Monoclinic C26H16Te2 from first principles

C26H16Te2 was derived from C26H16S2 (P21/c) by replacing S by Te.

We optimised the atoms and lattice with plane-wave HSE06+D3 in VASP, keeping the symmetry. For comparison we relaxed it with r2SCAN+D3(BJ) (our DFT code).

Computing times, on virtual CPUs of a shared Intel Xeon server
Method | k-points | One run
HSE06+D3 (VASP) | 3×2×2 | not given
r2SCAN+D3(BJ) (our DFT code) | 4×2×2 | 2.1 min on 4 CPUs
r2SCAN+D3(BJ)+SOC (our DFT code) | 4×2×2 | 79 s on 12 CPUs
MS0 (VASP) | 4×2×2 | not given
r2SCAN0 (VASP) | 2×1×1 | not given
One run is the wall time to compute the 88-atom cell from scratch, at fixed geometry with those k-points, plus any analysis of its bands, orbitals and charges, which differs between methods. Semilocal runs correct the energies, forces and stresses of HSE06+D3 (VASP) for a coarse k-mesh, and a single run's time leaves them out.

An atom moved by 1.0 Å as the cell relaxed, so its bonds may not be those that it was built with. Spin-orbit coupling is left out of the properties listed below, though the crystal holds Te. The formation energy's elemental references include diamond-cubic C. HSE06+D3 (VASP): In tests on layered crystals, this functional mostly had a layer's own lattice within 1%, but put the layers 2 to 3% too far apart. The HSE06+D3 k-mesh is coarse, which can put its gap about 0.05 eV off.

data_C26H16Te2
_symmetry_space_group_name_H-M 'P21/c'
_symmetry_Int_Tables_number 14
_cell_length_a 7.256
_cell_length_b 9.653
_cell_length_c 14.185
_cell_angle_alpha 90
_cell_angle_beta 96.31
_cell_angle_gamma 90
loop_
_atom_site_label
_atom_site_fract_x
_atom_site_fract_y
_atom_site_fract_z
H1 0.4706 0.2744 0.2357
H2 0.4945 0.0883 0.3543
H3 0.2443 0.4199 0.1382
H4 0.0084 0.4398 0.2482
H5 0.036 0.1518 0.4186
H6 0.313 0.2925 0.4107
H7 0.1982 0.9815 0.1571
H8 0.5363 0.4264 0.4083
C1 0.7206 0.214 0.1774
C2 0.5864 0.2031 0.2397
C3 0.5998 0.0975 0.3061
C4 0.2542 0.5031 0.1899
C5 0.1202 0.5147 0.2517
C6 0.1294 0.6209 0.319
C7 0.0012 0.1407 0.1111
C8 0.0412 0.7457 0.4565
C9 0.0708 0.2312 0.4715
C10 0.2276 0.3108 0.4673
C11 0.2766 0.0848 0.0346
C12 0.1616 0.0628 0.1057
C13 0.4402 0.9985 0.0328
Te1 0.7205 0.3535 0.0662

At 0 K, rVV10 in our DFT code finds no imaginary vibration at the zone centre. In r2SCAN+D3(BJ) it is unstable against its elements.

Method | Band gap (eV) | Formation energy (eV/atom) | Volume per atom (Å³) | Harmonic-mean hole mass (m_e)
HSE06+D3 | 2.72 | n/a | 11.22 | n/a
r2SCAN+D3(BJ) | 2.10 | 0.030 | 10.82 | 2.26

In HSE06+D3 the gap is nearly direct. r2SCAN0 typically makes a semiconductor's gap 0.7 eV too wide. The hybrid r2SCAN0 in the program VASP disagrees on the band gap, giving 3.45 eV. The machine-learned potential SevenNet-0+D3(BJ) has no result, as it relaxes the crystal to another structure.